TaWMo2As2P2 (Pm)

TaWMo2As2P2 was built from TaWMo2P4 (Pmm2; itself made from MoP by substitution) by making a 1 + 1 superlattice of P and As (010) planes (on the ordered crystal's own axes).

We optimised the atoms and lattice with plane-wave r2SCAN in VASP, keeping the symmetry. For comparison we relaxed it with the machine-learned potential SevenNet-l3i5.

Computing times, on virtual CPUs of a shared server
Method | k-points | One run
r2SCAN (VASP) | 11×6×5 | not given
r2SCAN (GPAW) | 11×6×5 | 4.1 min on 8 CPUs
MS2 (GPAW) | 11×6×5 | 6.6 min on 6 CPUs
SevenNet-l3i5 | n/a | under 1 s on 1 CPU
One run is the wall time to compute the 8-atom cell from scratch, at fixed geometry with those k-points, plus any analysis of its bands, orbitals and charges, which differs between methods.

The density of states is a broadened average over interpolated bands, and can be 20% or more from the value at the Fermi level itself. The formation energy's elemental references include orthorhombic P.

The crystal is monoclinic (Pm). Its primitive cell in JSON:
{"lattice_angstrom": [[0.0, -3.2937, 0.0], [-5.7227, 0.0, -0.0009], [-0.001, 0.0, -6.6184]], "species": ["As", "As", "P", "P", "Mo", "Mo", "Ta", "W"], "fractional": [[0.5, 0.1691, 0.7448], [0.0, 0.6643, 0.7481], [0.5, 0.1697, 0.2535], [0.0, 0.6639, 0.2528], [0.0, 0.9967, 0.4884], [0.5, 0.5003, 0.0133], [0.0, 0.9995, 0.0105], [0.5, 0.5033, 0.4887]]}

Formation energy (eV/atom): r2SCAN gives −0.475, SevenNet-l3i5 gives −0.484
Volume per atom (Å³): r2SCAN gives 15.59, SevenNet-l3i5 gives 15.90
Bulk modulus (GPa): SevenNet-l3i5 gives 162
Density of states within 0.4 eV of E_F (states/eV per atom): r2SCAN gives 0.44

It has no band gap in r2SCAN.

At 0 K, SevenNet-l3i5 finds no imaginary vibration in a supercell of 16 atoms.